Trigonal BiSb3Sn4O14 from first principles

This crystal was modelled from Bi2Sn2O7 (Fd-3m) by replacing 75% of the Bi by Sb in an ordered pattern.

PBE: plane-wave DFT (Quantum ESPRESSO), gave the structure
PBE0@PBE: hybrid DFT (GPAW), at the PBE geometry
SevenNet-0: machine-learned potential, relaxed for itself
LAK: meta-GGA DFT (VASP), at the PBE geometry

Computing times, on virtual CPUs of a shared server
Method | k-points | One run
PBE (Quantum ESPRESSO) | 3×3×3 | 4.7 min on 8 CPUs
LAK (VASP) | 3×3×3 | not given
PBE0@PBE (GPAW) | 2×2×2 | not given
SevenNet-0 | n/a | under 1 s on 1 CPU
One run is the wall time to compute the 22-atom cell from scratch, at fixed geometry with those k-points, plus any analysis of its bands, orbitals and charges, which differs between methods.

A machine-learned potential finds that this structure, once disturbed, distorts and gains at least 67 meV per atom. Spin-orbit coupling is left out of the properties listed below, though the crystal holds Bi.

The crystal is trigonal, R-3m (No. 166, hexagonal axes), with a = 7.545 Å, c = 18.490 Å. Its sites are O 6c (0, 0, 0.3716), 18h (0.2781, 0.1390, 0.0555), 18h (0.1391, 0.2782, 0.1952); Sn 3a (0, 0, 0), 9d (0, 1/2, 1/2); Bi 3b (0, 0, 1/2); Sb 9e (0, 1/2, 0). Sn has 6 O at 2.09 Å; Bi has 8 O at 2.37 to 2.59 Å; Sb has 8 O at 2.29 to 2.59 Å.

At 0 K, SevenNet-0 finds it unstable, with imaginary vibration at the zone centre (down to 225i cm⁻¹).

Property | Method and value
Band gap (eV) | PBE gives 2.07, PBE0@PBE gives 3.76, LAK gives 2.54
Formation energy (eV/atom) | PBE gives −1.319, SevenNet-0 gives −1.435
Volume per atom (Å³) | PBE gives 13.81, SevenNet-0 gives 13.72
Bulk modulus (GPa) | SevenNet-0 gives 158
Harmonic-mean electron mass (m_e) | LAK gives 0.413
Harmonic-mean hole mass (m_e) | LAK gives 3.18

In PBE the gap is indirect; the valence edge is mainly O p and Sb s; the conduction edge is mainly Sb p and O s.